Relaxed structures: Cu2ZnSnSe4

In Cu2ZnSnSe4, one Cu atom in 8 was replaced by Al or Te. All runs used one cell of 32 atoms, in which the atoms and the lattice relaxed.

Al substituting for Cu in Cu2ZnSnSe4 (I-42m), 1 in 8, relaxed in r2SCAN (VASP):
{"group": "I-4", "cell": {"a": 8.153, "c": 22.793}, "sites": [["Al", "2b", 0, 0, 0.5], ["Cu", "2a", 0, 0, 0], ["Cu", "2c", 0, 0.5, 0.25], ["Cu", "2d", 0, 0.5, 0.75], ["Cu", "4e", 0, 0, 0.247], ["Cu", "4f", 0, 0.5, 0.5056], ["Se", "8g", 0.0092, 0.2472, 0.9426], ["Se", "8g", 0.0095, 0.2509, 0.443], ["Se", "8g", 0.0212, 0.7468, 0.192], ["Se", "8g", 0.022, 0.752, 0.6946], ["Sn", "8g", 0.2419, 0.7472, 0.8695], ["Zn", "8g", 0.243, 0.2533, 0.8758]]}

Al substituting for Cu in Cu2ZnSnSe4 (I-42m), 1 in 8, relaxed in PBEsol (VASP):
{"group": "I-4", "cell": {"a": 8.112, "c": 22.635}, "sites": [["Al", "2b", 0, 0, 0.5], ["Cu", "2a", 0, 0, 0], ["Cu", "2c", 0, 0.5, 0.25], ["Cu", "2d", 0, 0.5, 0.75], ["Cu", "4e", 0, 0, 0.2471], ["Cu", "4f", 0, 0.5, 0.5055], ["Se", "8g", 0.0138, 0.2539, 0.443], ["Se", "8g", 0.0158, 0.247, 0.9434], ["Se", "8g", 0.0179, 0.747, 0.193], ["Se", "8g", 0.0181, 0.752, 0.6955], ["Sn", "8g", 0.2408, 0.7474, 0.8717], ["Zn", "8g", 0.244, 0.2537, 0.8738]]}

Te substituting for Cu in Cu2ZnSnSe4 (I-42m), 1 in 8, relaxed in r2SCAN (VASP):
32
Lattice="-5.6961 -5.6951 -0.0879 5.7937 -5.793 0.0194 5.8536 0.0208 11.5715" pbc="T T T"
Sn 2.915 -8.606 0.035
Zn 0.101 -5.67 -0.009
Sn -2.719 -8.527 0.062
Se 0.504 -1.843 0.836
Se 1.486 -7.061 1.561
Se -1.377 -4.38 1.587
Se 4.519 -4.375 1.612
Te -3.235 -6.71 2.343
Cu 0.214 -8.624 2.926
Cu 3.01 -5.739 2.904
Cu 0.159 -2.809 2.977
Se 1.677 -4.189 4.244
Se 1.706 -9.86 4.327
Se -1.173 -7.189 4.32
Se 4.412 -7.167 4.284
Sn 5.879 -5.656 5.81
Zn 3.016 -8.493 5.872
Sn 0.209 -5.627 5.85
Zn 3.022 -2.818 5.852
Se 4.458 -9.925 7.337
Se 7.334 -7.207 7.291
Se 1.661 -7.116 7.416
Se 4.398 -4.214 7.381
Cu 8.655 -5.698 8.599
Cu 5.9 -8.548 8.705
Cu 3.05 -5.679 8.743
Cu 5.875 -2.879 8.769
Se 4.305 -1.356 9.841
Se 4.569 -7.03 10.032
Se 7.349 -4.317 10.031
Se 1.528 -4.248 9.967
Zn 5.628 -11.26 11.237

Te substituting for Cu in Cu2ZnSnSe4 (I-42m), 1 in 8, relaxed in PBEsol (VASP):
32
Lattice="-5.6541 -5.6498 -0.0935 5.7521 -5.7479 0.0137 5.8118 0.0319 11.4775" pbc="T T T"
Sn 2.909 -8.535 0.04
Zn 0.094 -5.617 -0.003
Sn -2.703 -8.462 0.056
Se 0.435 -1.91 0.809
Se 1.466 -6.989 1.563
Se -1.376 -4.377 1.622
Se 4.504 -4.339 1.619
Te -3.242 -6.634 2.318
Cu 0.213 -8.543 2.898
Cu 2.986 -5.685 2.864
Cu 0.161 -2.765 2.986
Se 1.722 -9.784 4.242
Se -1.186 -7.115 4.225
Se 4.367 -7.107 4.22
Se 1.691 -4.133 4.181
Zn 3.001 -8.421 5.809
Sn 0.217 -5.568 5.79
Sn 5.839 -5.604 5.755
Zn 3.01 -2.779 5.794
Se 7.285 -7.163 7.24
Se 4.42 -9.831 7.287
Se 4.366 -4.155 7.333
Se 1.666 -7.061 7.363
Cu 8.589 -5.655 8.511
Cu 5.858 -8.484 8.644
Cu 3.033 -5.623 8.667
Cu 5.836 -2.838 8.691
Se 4.291 -1.323 9.737
Se 4.549 -6.956 9.929
Se 7.29 -4.279 9.925
Se 1.524 -4.213 9.872
Zn 5.606 -11.172 11.154
